Computed properties of Mg3Pb4Se7 (C2/m)

The starting structure is that of PbSe (Fm-3m), with 3/7 of the Pb replaced by Mg in one ordered arrangement.

How was it computed?
HSE06: hybrid DFT, gave the structure
r2SCAN: meta-GGA DFT, relaxed for itself
r2SCAN+rVV10+SOC: meta-GGA DFT, at the HSE06 geometry

Computing times, on virtual CPUs of a shared AMD EPYC server
Method | k-points | One run
HSE06 | 6×6×3 | 2.2 min on 8 CPUs
r2SCAN | 6×6×3 | 2.4 min on 2 CPUs
r2SCAN+rVV10+SOC | 6×6×3 | 2 min on 6 CPUs
HSE12 | 4×4×2 | 1.7 min on 4 CPUs
One run is the wall time to compute the 14-atom cell from scratch, at fixed geometry with those k-points, plus any analysis of its bands, orbitals and charges, which differs between methods. Semilocal runs correct the energies, forces and stresses of HSE12 for a coarse k-mesh, and a single run's time leaves them out.

What does the calculation predict?
Band gap (eV): HSE06 gives 1.27, r2SCAN gives 1.10, r2SCAN+rVV10+SOC gives 0.68
Formation energy (eV/atom): HSE06 gives −0.883, r2SCAN gives −0.949
Volume per atom (Å³): HSE06 gives 25.82, r2SCAN gives 25.89
Harmonic-mean electron mass (m_e): r2SCAN gives 0.244
Harmonic-mean hole mass (m_e): r2SCAN gives 0.35

In HSE06 the gap is indirect.

What is known of its stability?
At 0 K, PBEsol in a DFT program finds no imaginary vibration at the zone centre.

Where are the atoms?
The crystal is monoclinic (C2/m). Its primitive cell in fractional coordinates:
a, b, c = 4.171, 9.274, 10.398 Å; α, β, γ = 112.13°, 90°, 77°
Mg 0 0 0
Mg 0.144 0.712 0.5768
Mg 0.856 0.288 0.4232
Se 0.5733 0.8534 0.7814
Se 0.1321 0.7357 0.0529
Se 0.7094 0.5811 0.3941
Se 0.2906 0.4189 0.6059
Se 0.8679 0.2643 0.9471
Se 0.4267 0.1466 0.2186
Se 0 0 0.5
Pb 0.4271 0.1459 0.7149
Pb 0.5729 0.8541 0.2851
Pb 0.7156 0.5689 0.8422
Pb 0.2844 0.4311 0.1578

Mg has 6 Se at 2.65 to 3.00 Å; Pb has 6 Se at 2.88 to 3.33 Å.